Relaxed structures: K4Cl3Br

Biaxial strain was applied to K4Cl3Br in the (0001) plane. Positive strain is tensile. Indices refer to the conventional cell of the ordered crystal (R-3m). On the cubic axes of the simpler crystal in which Cl and Br aren't told apart, (0001) is of the type {111}. The atoms and the rest of the lattice relaxed, so that the only stress is the imposed one.

K4Cl3Br (R-3m), +1% biaxial strain in the (0001) plane, relaxed in PBEsol:
{"group": "R-3m", "cell": {"a": 4.511, "c": 43.362}, "sites": [["Br", "3b", 0, 0, 0.5], ["Cl", "3a", 0, 0, 0], ["Cl", "6c", 0, 0, 0.2521], ["K", "6c", 0, 0, 0.1219], ["K", "6c", 0, 0, 0.3739]]}

K4Cl3Br (R-3m), +2% biaxial strain in the (0001) plane, relaxed in PBEsol:
{"group": "R-3m", "cell": {"a": 4.556, "c": 42.886}, "sites": [["Br", "3b", 0, 0, 0.5], ["Cl", "3a", 0, 0, 0], ["Cl", "6c", 0, 0, 0.2521], ["K", "6c", 0, 0, 0.1219], ["K", "6c", 0, 0, 0.3739]]}

K4Cl3Br (R-3m), +3% biaxial strain in the (0001) plane, relaxed in PBEsol:
{"group": "R-3m", "cell": {"a": 4.6, "c": 42.396}, "sites": [["Br", "3b", 0, 0, 0.5], ["Cl", "3a", 0, 0, 0], ["Cl", "6c", 0, 0, 0.2522], ["K", "6c", 0, 0, 0.1218], ["K", "6c", 0, 0, 0.3739]]}

K4Cl3Br (R-3m), +3% biaxial strain in the (0001) plane, other dimensions held, relaxed in PBEsol:
{"group": "R-3m", "cell": {"a": 4.6, "c": 43.829}, "sites": [["Br", "3b", 0, 0, 0.5], ["Cl", "3a", 0, 0, 0], ["Cl", "6c", 0, 0, 0.2521], ["K", "6c", 0, 0, 0.122], ["K", "6c", 0, 0, 0.374]]}
